Orthorhombic NiGaBO4 from first principles

The starting structure is that of MgAlBO4 (Pnma), with Mg replaced by Ni, and Al replaced by Ga.

VASP relaxed the atoms and the lattice in PBE+U, with PBE PAW potentials (B, O, Ni_pv, Ga_d), a 520 eV cutoff, Gaussian smearing of 0.05 eV, U = 6.2 eV on Ni d and 2×4×5 k-points along the computed cell's own vectors. r2SCAN was run once at that geometry, with no U, from the same starting spins. The spins are collinear and spin–orbit coupling is left out, so no moment has an orbital part. An atom's moment is the part within a sphere round it, so the atoms' moments needn't add up to the cell's. In a test, such moments on V to Ni lay typically 0.2 to 0.4 μB from measured ordered moments. In a test, a search of spin orders like the one below ended with antiparallel spins for three in four known antiferromagnets, and with parallel ones for seven in eight ferromagnets.

Computing times, on virtual CPUs of a shared Intel Xeon server
Method | k-points | Work | Runs | Total CPU time
PBE+U (VASP) | 2×4×5 | 1 cell of 28 atoms, relaxed | 6 | 3.5 h
r2SCAN (VASP) | 2×4×5 | 1 cell of 28 atoms, fixed geometry | 1 | 68 min
A total includes any relaxation, mostly from another method's geometry, and further runs for band edges, spin states, other properties or references, whose cells and meshes can differ.

The PBE+U formation energy is against the pure elements, each relaxed by the same method but with no U on Ni. It includes the fitted corrections of Wang et al. (2021) that the Materials Project uses: −0.687 eV for each O and −2.541 eV for each Ni. In a test on known compounds, such values lay typically 0.05 eV per atom from measured enthalpies, and over 0.18 in one case of ten. It doesn't show whether the crystal is stable against other compounds.

The crystal is orthorhombic (Pnma). Its 28-atom cell in JSON:
{"lattice_angstrom": [[9.983, 0.0, 0.0], [0.0, 5.8779, 0.0], [0.0, 0.0, 4.4604]], "species": ["B", "B", "B", "B", "O", "O", "O", "O", "O", "O", "O", "O", "O", "O", "O", "O", "O", "O", "O", "O", "Ni", "Ni", "Ni", "Ni", "Ga", "Ga", "Ga", "Ga"], "fractional": [[0.5916, 0.25, 0.0839], [0.4084, 0.75, 0.9161], [0.0916, 0.25, 0.4161], [0.9084, 0.75, 0.5839], [0.3457, 0.5436, 0.7735], [0.1543, 0.4564, 0.2735], [0.6543, 0.0436, 0.2265], [0.8457, 0.9564, 0.7265], [0.1543, 0.0436, 0.2735], [0.6543, 0.4564, 0.2265], [0.3457, 0.9564, 0.7735], [0.8457, 0.5436, 0.7265], [0.9115, 0.75, 0.2599], [0.5885, 0.25, 0.7599], [0.0885, 0.25, 0.7401], [0.4115, 0.75, 0.2401], [0.5522, 0.75, 0.7673], [0.9478, 0.25, 0.2673], [0.4478, 0.25, 0.2327], [0.0522, 0.75, 0.7327], [0.2261, 0.75, 0.4896], [0.2739, 0.25, 0.9896], [0.7739, 0.25, 0.5104], [0.7261, 0.75, 0.0104], [0.5, 0.5, 0.5], [0.0, 0.5, 0.0], [0.5, 0.0, 0.5], [0.0, 0.0, 0.0]]}

Spin moments in μB, in the same order of atoms:
PBE+U: 0.00 0.00 0.00 0.00 0.01 −0.01 0.01 −0.01 −0.01 0.01 0.01 −0.01 −0.03 0.03 −0.03 0.03 −0.02 0.02 −0.02 0.02 1.80 −1.80 1.80 −1.80 0.00 0.00 0.00 0.00
r2SCAN: 0.00 0.00 0.00 0.00 0.01 −0.01 0.01 −0.01 −0.01 0.01 0.01 −0.01 −0.04 0.04 −0.04 0.04 −0.04 0.04 −0.04 0.04 1.69 −1.69 1.69 −1.69 0.00 0.00 0.00 0.00

Net spin moment of the 28-atom cell: PBE+U gives 0.00 μB, r2SCAN gives 0.00 μB
Formation energy: PBE+U gives −2.184 eV/atom
Volume: PBE+U gives 9.35 Å³ per atom

In PBE+U the state given has antiparallel spins that cancel, and a gap at the computed k-points. Its spins started with sizes of 3 μB on Ni. The crystal was first relaxed from a start with parallel spins, and two other patterns of signs were then tried at that geometry. The lower lay 3 meV per atom of Ni below the first state, so it was relaxed in its turn and is the one given. The first had parallel spins, with a net moment of 8.00 μB for this cell. So small a difference leaves the true order open. The relaxation kept the symmetry of the atoms and their starting spins. Any distortions of under 0.02 Å were then averaged out.